Relaxed structures: NbCoSn

In NbCoSn, every Sn atom was replaced by Si, Ga or Pb. Each began in the structure of NbCoSn, and the atoms and the lattice relaxed within its symmetry.

NbCoSn (P-62m), unstable to distortion according to a learned potential, relaxed in PBEsol (VASP):
{"group": "P-62m", "cell": {"a": 6.71, "c": 3.67}, "sites": [["Co", "1a", 0, 0, 0], ["Co", "2d", "1/3", "2/3", 0.5], ["Nb", "3f", 0, 0.6022, 0], ["Sn", "3g", 0, 0.2683, 0.5]]}

NbCoSi (P-62m), relaxed in PBEsol (VASP):
{"group": "P-62m", "cell": {"a": 6.161, "c": 3.604}, "sites": [["Co", "1a", 0, 0, 0], ["Co", "2d", "1/3", "2/3", 0.5], ["Nb", "3f", 0, 0.5963, 0], ["Si", "3g", 0, 0.259, 0.5]]}

NbCoGa (P-62m), held on the lattice of NbCoSn, relaxed in PBEsol (VASP):
{"group": "P-62m", "cell": {"a": 6.71, "c": 3.67}, "sites": [["Co", "1a", 0, 0, 0], ["Co", "2d", "1/3", "2/3", 0.5], ["Ga", "3g", 0, 0.2611, 0.5], ["Nb", "3f", 0, 0.5992, 0]]}
